Relaxed structures: Pb3S2I2

Films of Pb3S2I2 were cut with (001) or (110) faces. Each has the bulk's composition, and bare surfaces. Indices refer to the conventional cell of the ordered crystal (C2/m). The in-plane lattice was held at the bulk's, and all atoms relaxed.

Pb3S2I2 (C2/m), relaxed in HSE06:
{"group": "C2/m", "cell": {"a": 14.015, "b": 4.293, "c": 8.534, "beta": 99.48}, "sites": [["I", "4i", 0.1197, 0, 0.357], ["Pb", "2a", 0, 0, 0], ["Pb", "4i", 0.2364, 0, 0.7886], ["S", "4i", 0.1364, 0.5, 0.9333]]}

Pb3S2I2 (C2/m), relaxed in r2SCAN+SOC:
{"group": "C2/m", "cell": {"a": 13.908, "b": 4.293, "c": 8.512, "beta": 99.67}, "sites": [["I", "4i", 0.1171, 0, 0.3595], ["Pb", "2a", 0, 0, 0], ["Pb", "4i", 0.2365, 0, 0.7871], ["S", "4i", 0.1364, 0.5, 0.9317]]}

The (001) surface of Pb3S2I2 (C2/m), 16.2 Å film, relaxed in HSE06:
14
Lattice="7.3297 -0.0311 0 -1.2397 4.11 0 0 0 27.1944" pbc="T T F"
I 3.957 3.435 6.408
Pb 2.477 0.747 7.646
S 0.289 2.329 8.841
Pb 5.081 3.775 9.373
S 3.769 1.137 9.959
Pb 1.605 2.726 11.192
I 0.126 0.038 12.418
I 2.68 3.05 14.777
Pb 1.202 0.362 16.002
S 6.367 1.92 17.236
Pb 3.815 3.393 17.822
S 2.518 0.76 18.353
Pb 0.33 2.341 19.548
I 4.94 3.732 20.786

The (001) surface of Pb3S2I2 (C2/m), 16.2 Å film, relaxed in PBEsol:
14
Lattice="7.246 -0.0216 0 -1.2205 4.0462 0 0 0 27.1944" pbc="T T F"
I 3.922 3.39 6.577
Pb 2.447 0.738 7.803
S 0.257 2.285 8.947
Pb 5.026 3.723 9.513
S 3.728 1.125 10.136
Pb 1.579 2.683 11.326
I 0.082 0.025 12.542
I 2.696 3.02 14.652
Pb 1.2 0.362 15.869
S 6.296 1.899 17.058
Pb 3.778 3.347 17.681
S 2.522 0.761 18.247
Pb 0.332 2.307 19.391
I 4.882 3.68 20.617

The (001) surface of Pb3S2I2 (C2/m), 16.2 Å film, relaxed in r2SCAN:
14
Lattice="7.311 -0.0354 0 -1.2389 4.1075 0 0 0 27.1944" pbc="T T F"
I 3.962 3.436 6.43
Pb 2.453 0.74 7.662
S 0.274 2.323 8.858
Pb 5.056 3.766 9.399
S 3.746 1.13 9.99
Pb 1.593 2.721 11.229
I 0.093 0.028 12.459
I 2.705 3.057 14.735
Pb 1.204 0.363 15.966
S 6.363 1.919 17.204
Pb 3.814 3.391 17.795
S 2.524 0.761 18.337
Pb 0.345 2.345 19.532
I 4.908 3.721 20.765

The (001) surface of Pb3S2I2 (C2/m), 16.2 Å film, relaxed in r2SCAN+SOC:
14
Lattice="7.2759 -0.0474 0 -1.2398 4.1102 0 0 0 27.1944" pbc="T T F"
I 3.984 3.444 6.404
Pb 2.469 0.745 7.635
S 0.294 2.331 8.838
Pb 5.042 3.763 9.375
S 3.736 1.127 9.96
Pb 1.583 2.72 11.205
I 0.087 0.026 12.434
I 2.692 3.054 14.761
Pb 1.196 0.361 15.99
S 6.319 1.906 17.234
Pb 3.773 3.38 17.819
S 2.485 0.75 18.356
Pb 0.31 2.336 19.56
I 4.831 3.699 20.79

The (110) surface of Pb3S2I2 (C2/m), 12.3 Å film, relaxed in HSE06:
21
Lattice="8.536 -0.058 0 -1.1073 7.2469 0 0 0 24.1989" pbc="T T F"
S 7.259 1.151 6.762
Pb 0.649 2.929 7.11
I 4.532 4.602 7.637
I 2.607 0.799 8.13
Pb 7.104 6.239 8.077
Pb 5.911 2.039 8.999
S -0.339 3.551 9.551
S 6.532 7.166 10.609
Pb 1.217 1.662 11.084
I 4.598 3.225 11.969
Pb 7.447 4.728 12.099
I 1.76 6.29 12.23
Pb 6.248 0.606 13.115
S -0.175 2.349 13.59
S 6.697 5.964 14.648
Pb 1.554 0.229 15.199
I 4.857 1.469 16.069
Pb 7.79 3.218 16.122
I 1.825 4.913 16.562
Pb 5.709 6.586 17.088
S 0.206 1.117 17.437

The (110) surface of Pb3S2I2 (C2/m), 12.3 Å film, relaxed in PBEsol:
21
Lattice="8.1744 -0.0373 0 -1.0433 7.1707 0 0 0 24.1989" pbc="T T F"
S 6.95 1.156 6.79
Pb 0.772 2.847 7.176
I 4.155 4.553 7.768
Pb 6.776 6.131 8.119
I 2.59 0.621 8.236
Pb 5.661 2.029 9.051
S -0.228 3.577 9.578
S 6.217 7.097 10.625
Pb 1.246 1.647 11.104
I 4.312 3.213 11.945
Pb 7.142 4.698 12.099
I 1.798 6.22 12.254
Pb 5.908 0.615 13.095
S -0.106 2.336 13.574
S 6.339 5.856 14.621
Pb 1.493 0.234 15.148
I 4.564 1.642 15.963
Pb 7.509 3.265 16.08
I 1.956 4.88 16.431
Pb 5.339 6.587 17.023
S 0.204 1.106 17.409

The (110) surface of Pb3S2I2 (C2/m), 12.3 Å film, relaxed in r2SCAN:
21
Lattice="8.4518 -0.0513 0 -1.0908 7.2301 0 0 0 24.1989" pbc="T T F"
S 7.152 1.187 6.762
Pb 0.663 2.942 7.107
I 4.366 4.642 7.766
I 2.595 0.767 8.119
Pb 6.997 6.224 8.068
Pb 5.835 2.042 9.029
S -0.321 3.578 9.549
S 6.462 7.163 10.607
Pb 1.235 1.678 11.081
I 4.512 3.229 12.02
Pb 7.377 4.724 12.099
I 1.79 6.27 12.179
Pb 6.157 0.591 13.118
S -0.16 2.335 13.592
S 6.623 5.92 14.65
Pb 1.558 0.227 15.17
I 4.798 1.502 16.08
Pb 7.756 3.224 16.131
I 1.936 4.857 16.433
Pb 5.639 6.557 17.092
S 0.241 1.082 17.437

The (110) surface of Pb3S2I2 (C2/m), 12.3 Å film, relaxed in r2SCAN+SOC:
21
Lattice="8.5124 -0.0648 0 -1.1104 7.1922 0 0 0 24.1989" pbc="T T F"
S 6.742 1.105 6.856
Pb 0.183 2.897 7.019
I 2.281 0.819 7.855
I 4.098 4.608 8.07
Pb 6.734 6.146 8.098
Pb 5.576 1.952 9.202
S 7.883 3.419 9.523
S 6.405 7.113 10.66
Pb 1.145 1.656 10.933
I 1.776 6.235 11.873
Pb 7.422 4.686 12.099
I 4.556 3.202 12.325
Pb 6.297 0.589 13.266
S -0.074 2.323 13.539
S 6.962 5.953 14.676
Pb 1.866 0.293 14.997
Pb -0.402 3.29 16.101
I 2.234 4.828 16.129
I 5.161 1.425 16.344
Pb 6.148 6.539 17.18
S 0.7 1.139 17.342
